Crystal record: WBiI (P-6m2)

WBiI was built from WAsCl (P-6m2; itself made from WSe2 by substitution) by replacing Cl by I, then replacing As by P, then replacing P by Bi.

How was it computed?
The geometry is from rev-vdW-DF2 (VASP, 450 eV cutoff) under symmetry constraints.

Computing times, on virtual CPUs of a shared server
Method | k-points | One run
rev-vdW-DF2 (VASP) | 13×13×3 | 2.5 min on 2 CPUs
r2SCAN+rVV10 (VASP) | 13×13×3 | 9.1 min on 2 CPUs
One run is the wall time to compute the 6-atom cell from scratch, at fixed geometry with those k-points, plus any analysis of its bands, orbitals and charges, which differs between methods.

The cell's proportions changed by 23% as it relaxed. A machine-learned potential finds that this structure, once disturbed, distorts and gains at least 194 meV per atom. The density of states is a broadened average over interpolated bands, and can be 20% or more from the value at the Fermi level itself. The formation energy's elemental references include the I2 molecule.

Where are the atoms?
The crystal is hexagonal (P-6m2). Its primitive cell in extended XYZ format, in Å:
6
Lattice="3.3897 0 0 -1.6948 2.9356 0 0 0 15.3583" pbc="T T T"
I 0 0 9.726
I 0 0 5.632
Bi 0 1.957 2.144
Bi 0 1.957 13.214
W 0 1.957 7.679
W 0 0 0

What is known of its stability?
In rev-vdW-DF2 it is unstable against its elements.

What does the calculation predict?
Method | Formation energy (eV/atom) | Volume per atom (Å³) | Density of states at E_F (states/eV per atom)
rev-vdW-DF2 | 0.575 | 25.47 | 0.97

It has no band gap in rev-vdW-DF2, and the states at the Fermi level are mainly W d.